Relaxed structures: Ba2VN3

In Ba2VN3, one N atom in 12 (site 2 of 3) was replaced by P, Ge or As. All runs used one cell of 24 atoms, in which the atoms and the lattice relaxed.

Ba2VN3 (Cmce), relaxed in r2SCAN (our DFT code):
{"group": "Cmce", "cell": {"a": 5.886, "b": 11.576, "c": 12.995}, "sites": [["Ba", "8f", 0, 0.0558, 0.1456], ["Ba", "8f", 0, 0.141, 0.5776], ["N", "8e", 0.25, 0.223, 0.75], ["N", "8f", 0, 0.0961, 0.3658], ["N", "8f", 0, 0.1665, 0.9426], ["V", "8f", 0, 0.245, 0.3321]]}

Ba2VN3 (Cmce), relaxed in PBEsol (our DFT code):
{"group": "Cmce", "cell": {"a": 5.828, "b": 11.467, "c": 12.868}, "sites": [["Ba", "8f", 0, 0.0559, 0.1452], ["Ba", "8f", 0, 0.1409, 0.5782], ["N", "8e", 0.25, 0.2227, 0.75], ["N", "8f", 0, 0.0948, 0.367], ["N", "8f", 0, 0.1659, 0.9446], ["V", "8f", 0, 0.2448, 0.333]]}

Ba2VN3 (Cmce), relaxed in HSE06 (VASP):
{"group": "Cmce", "cell": {"a": 5.867, "b": 11.542, "c": 12.943}, "sites": [["Ba", "8f", 0, 0.0564, 0.1456], ["Ba", "8f", 0, 0.1413, 0.5778], ["N", "8e", 0.25, 0.2245, 0.75], ["N", "8f", 0, 0.0962, 0.3663], ["N", "8f", 0, 0.1671, 0.9419], ["V", "8f", 0, 0.2443, 0.3323]]}

P substituting for N (site 2 of 3) in Ba2VN3 (Cmce), 1 in 12, relaxed in r2SCAN (our DFT code):
24
Lattice="5.9311 0 0 2.9656 5.9233 -0.0106 0 -0.0235 13.3111" pbc="T T T"
N 2.966 4.001 0.79
Ba 5.931 4.295 0.986
Ba 5.931 0.762 1.717
N 2.966 1.226 1.682
V 2.966 2.937 2.19
N 4.472 3.245 3.259
N 7.39 3.245 3.259
V 5.931 2.969 4.318
Ba 2.966 0.389 4.391
P 5.931 0.794 4.952
Ba 2.966 3.788 5.733
N 5.931 3.918 5.772
N 2.966 1.929 7.687
Ba 5.931 1.618 7.903
Ba 5.931 5.204 8.435
N 2.966 4.763 8.467
V 2.966 3.058 9.02
N 1.48 2.776 10.087
N 4.452 2.776 10.087
V 5.931 3.139 11.127
Ba 2.966 5.292 11.345
N 5.931 4.864 11.583
Ba 2.966 1.726 12.266
N 5.931 2.084 12.551

P substituting for N (site 2 of 3) in Ba2VN3 (Cmce), 1 in 12, relaxed in PBEsol (our DFT code):
24
Lattice="5.8773 0 0 2.9386 5.8543 -0.0125 0 -0.0278 13.1639" pbc="T T T"
N 2.939 3.957 0.749
Ba 5.877 4.245 0.986
Ba 5.877 0.743 1.699
N 2.939 1.189 1.658
V 2.939 2.901 2.155
N 4.429 3.215 3.224
N 7.326 3.215 3.224
V 5.877 2.938 4.285
Ba 2.939 0.4 4.364
P 5.877 0.779 4.905
Ba 2.939 3.744 5.66
N 5.877 3.888 5.742
N 2.939 1.89 7.566
Ba 5.877 1.597 7.818
N 2.939 4.719 8.347
Ba 5.877 5.137 8.329
V 2.939 3.018 8.901
N 1.467 2.736 9.97
N 4.41 2.736 9.97
V 5.877 3.097 11.011
Ba 2.939 5.219 11.227
N 5.877 4.817 11.472
Ba 2.939 1.696 12.121
N 5.877 2.042 12.433

P substituting for N (site 2 of 3) in Ba2VN3 (Cmce), 1 in 12, relaxed in HSE06 (VASP):
24
Lattice="5.9101 0 0 2.9551 5.9102 -0.0054 0 -0.0119 13.2601" pbc="T T T"
N 2.955 3.986 0.798
Ba 5.91 4.279 0.983
Ba 5.91 0.769 1.72
N 2.955 1.228 1.67
V 2.955 2.923 2.179
N 4.458 3.22 3.247
N 7.363 3.22 3.247
V 5.91 2.964 4.3
Ba 2.955 0.4 4.372
P 5.91 0.795 4.944
Ba 2.955 3.791 5.713
N 5.91 3.909 5.737
N 2.955 1.943 7.67
Ba 5.91 1.625 7.876
N 2.955 4.761 8.437
Ba 5.91 5.198 8.409
V 2.955 3.069 8.987
N 1.475 2.792 10.053
N 4.435 2.792 10.053
V 5.91 3.148 11.09
Ba 2.955 5.276 11.306
N 5.91 4.859 11.546
Ba 2.955 1.733 12.217
N 5.91 2.099 12.501

Ge substituting for N (site 2 of 3) in Ba2VN3 (Cmce), 1 in 12, spin-polarized, relaxed in r2SCAN (our DFT code):
24
Lattice="5.9241 0 0 2.9621 5.9366 -0.0004 0 -0.0001 13.4711" pbc="T T T"
N 2.962 4.059 0.801
Ba 5.924 4.328 0.979
Ba 5.924 0.832 1.692
N 2.962 1.255 1.653
V 2.962 2.965 2.184
N 4.464 3.234 3.257
N 7.384 3.234 3.257
Ba 2.962 0.329 4.295
V 5.924 3.009 4.324
Ge 5.924 0.76 5.153
Ba 2.962 3.641 5.833
N 5.924 3.898 5.813
N 2.962 1.938 7.886
Ba 5.924 1.61 8.136
Ba 5.924 5.213 8.417
N 2.962 4.793 8.592
V 2.962 3.106 9.183
N 1.476 2.843 10.253
N 4.448 2.843 10.253
V 5.924 3.204 11.291
Ba 2.962 5.329 11.507
N 5.924 4.918 11.769
Ba 2.962 1.763 12.409
N 5.924 2.132 12.714

Ge substituting for N (site 2 of 3) in Ba2VN3 (Cmce), 1 in 12, spin-polarized, relaxed in PBEsol (our DFT code) (doubtful):
24
Lattice="5.8602 0 0 2.9301 5.8918 -0.0163 0 -0.0361 13.2934" pbc="T T T"
N 2.93 4.005 0.755
Ba 5.86 4.284 0.975
N 2.93 1.208 1.627
Ba 5.86 0.796 1.671
V 2.93 2.918 2.14
N 4.411 3.187 3.222
N 7.31 3.187 3.222
Ba 2.93 0.386 4.317
V 5.86 3.005 4.284
Ge 5.86 0.742 5.05
Ba 2.93 3.64 5.736
N 5.86 3.93 5.76
N 2.93 1.89 7.71
Ba 5.86 1.574 8.021
Ba 5.86 5.149 8.296
N 2.93 4.741 8.443
V 2.93 3.052 9.02
N 1.464 2.784 10.096
N 4.396 2.784 10.096
V 5.86 3.143 11.136
Ba 2.93 5.236 11.35
N 5.86 4.854 11.619
Ba 2.93 1.703 12.226
N 5.86 2.072 12.553

Ge substituting for N (site 2 of 3) in Ba2VN3 (Cmce), 1 in 12, spin-polarized, relaxed in HSE06 (VASP):
24
Lattice="5.9028 0 0 2.9514 5.9247 0.0044 0 0.0109 13.4463" pbc="T T T"
N 2.951 4.045 0.817
Ba 5.903 4.313 0.974
N 2.951 1.256 1.635
Ba 5.903 0.845 1.69
V 2.951 2.947 2.174
N 4.449 3.196 3.249
N 7.357 3.196 3.249
Ba 2.951 0.336 4.274
V 5.903 3.003 4.309
Ge 5.903 0.76 5.169
Ba 2.951 3.632 5.828
N 5.903 3.894 5.782
N 2.951 1.956 7.894
Ba 5.903 1.615 8.147
Ba 5.903 5.211 8.382
N 2.951 4.797 8.583
V 2.951 3.123 9.172
N 1.472 2.866 10.242
N 4.431 2.866 10.242
V 5.903 3.219 11.278
Ba 2.951 5.314 11.492
N 5.903 4.916 11.762
Ba 2.951 1.771 12.381
N 5.903 2.15 12.686

As substituting for N (site 2 of 3) in Ba2VN3 (Cmce), 1 in 12, relaxed in r2SCAN (our DFT code):
24
Lattice="5.9286 0 0 2.9643 5.9476 -0.0088 0 -0.0198 13.3971" pbc="T T T"
N 2.964 4.038 0.808
Ba 5.929 4.317 0.981
Ba 5.929 0.797 1.695
N 2.964 1.25 1.661
V 2.964 2.956 2.193
N 4.474 3.239 3.267
N 7.384 3.239 3.267
Ba 2.964 0.33 4.315
V 5.929 2.981 4.33
As 5.929 0.739 5.034
Ba 2.964 3.709 5.79
N 5.929 3.936 5.777
N 2.964 1.936 7.803
Ba 5.929 1.612 8.022
Ba 5.929 5.216 8.419
N 2.964 4.788 8.527
V 2.964 3.093 9.109
N 1.479 2.831 10.178
N 4.45 2.831 10.178
V 5.929 3.19 11.215
Ba 2.964 5.322 11.423
N 5.929 4.909 11.688
Ba 2.964 1.751 12.342
N 5.929 2.124 12.636

As substituting for N (site 2 of 3) in Ba2VN3 (Cmce), 1 in 12, relaxed in PBEsol (our DFT code):
24
Lattice="5.8753 0 0 2.9376 5.8759 -0.0103 0 -0.0231 13.2594" pbc="T T T"
N 2.938 3.993 0.769
Ba 5.875 4.264 0.983
N 2.938 1.211 1.636
Ba 5.875 0.777 1.677
V 2.938 2.917 2.16
N 4.43 3.205 3.234
N 7.32 3.205 3.234
Ba 2.938 0.338 4.284
V 5.875 2.947 4.3
As 5.875 0.72 4.992
Ba 2.938 3.658 5.723
N 5.875 3.905 5.748
N 2.938 1.896 7.692
Ba 5.875 1.591 7.944
Ba 5.875 5.147 8.318
N 2.938 4.745 8.41
V 2.938 3.056 8.998
N 1.466 2.796 10.069
N 4.409 2.796 10.069
V 5.875 3.15 11.109
Ba 2.938 5.249 11.315
N 5.875 4.863 11.591
Ba 2.938 1.724 12.208
N 5.875 2.081 12.526

As substituting for N (site 2 of 3) in Ba2VN3 (Cmce), 1 in 12, relaxed in HSE06 (VASP):
24
Lattice="5.9074 0 0 2.9537 5.9365 -0.0035 0 -0.0078 13.3529" pbc="T T T"
N 2.954 4.024 0.817
Ba 5.907 4.303 0.977
N 2.954 1.253 1.65
Ba 5.907 0.805 1.7
V 2.954 2.943 2.183
N 4.459 3.214 3.255
N 7.356 3.214 3.255
Ba 2.954 0.342 4.296
V 5.907 2.979 4.312
As 5.907 0.741 5.033
N 5.907 3.932 5.741
Ba 2.954 3.712 5.773
N 2.954 1.952 7.791
Ba 5.907 1.618 8.006
Ba 5.907 5.214 8.392
N 2.954 4.789 8.503
V 2.954 3.106 9.082
N 1.475 2.849 10.15
N 4.433 2.849 10.15
V 5.907 3.2 11.184
Ba 2.954 5.306 11.392
N 5.907 4.904 11.659
Ba 2.954 1.757 12.299
N 5.907 2.139 12.592
